Crystal record: Li2BC2 (I4/mmm)

This crystal was derived from Ga2BC2 (I4/mmm; itself made from Sc2BC2 by substitution) by replacing Ga by Li.

Method
Structure relaxed by PBEsol in a DFT program. Relaxed separately: r2SCAN+SOC and the machine-learned potential PET-MAD-S 1.6.

Computing times, on virtual CPUs of a shared Intel Xeon (Granite Rapids) server
Method | k-points | One run
PBEsol | 11×11×11 | 19 s on 1 CPU
r2SCAN+SOC | 11×11×11 | 87 s on 2 CPUs
PET-MAD-S 1.6 | n/a | under 1 s on 1 CPU
One run is the wall time to compute the 5-atom cell from scratch, at fixed geometry with those k-points, plus any analysis of its bands, orbitals and charges, which differs between methods.

The cell's proportions changed by 32% as it relaxed. A machine-learned potential finds that this structure, once disturbed, distorts and gains at least 394 meV per atom. The density of states is a broadened average over interpolated bands, and can be 20% or more from the value at the Fermi level itself. The formation energy's elemental references include diamond-cubic C.

Properties
Property | PBEsol | r2SCAN+SOC | PET-MAD-S 1.6
Formation energy (eV/atom) | 0.778 | 0.678 | 0.700
Volume per atom (Å³) | 9.48 | 9.75 | 9.96
Density of states at E_F (states/eV per atom) | 0.26 | 0.26 | n/a
Highest phonon at Γ (cm⁻¹) | 1522 | n/a | 1569

It has no band gap in PBEsol, and the states at the Fermi level are mainly C p.

Stability
At 0 K, PBEsol finds it unstable against strain. In PBEsol it is unstable against its elements.

Structure
data_Li2BC2
_symmetry_space_group_name_H-M 'I4/mmm'
_symmetry_Int_Tables_number 139
_cell_length_a 2.84
_cell_length_b 2.84
_cell_length_c 11.754
_cell_angle_alpha 90
_cell_angle_beta 90
_cell_angle_gamma 90
loop_
_atom_site_label
_atom_site_fract_x
_atom_site_fract_y
_atom_site_fract_z
B1 0 0 0
C1 0 0 0.1231
Li1 0 0 0.3146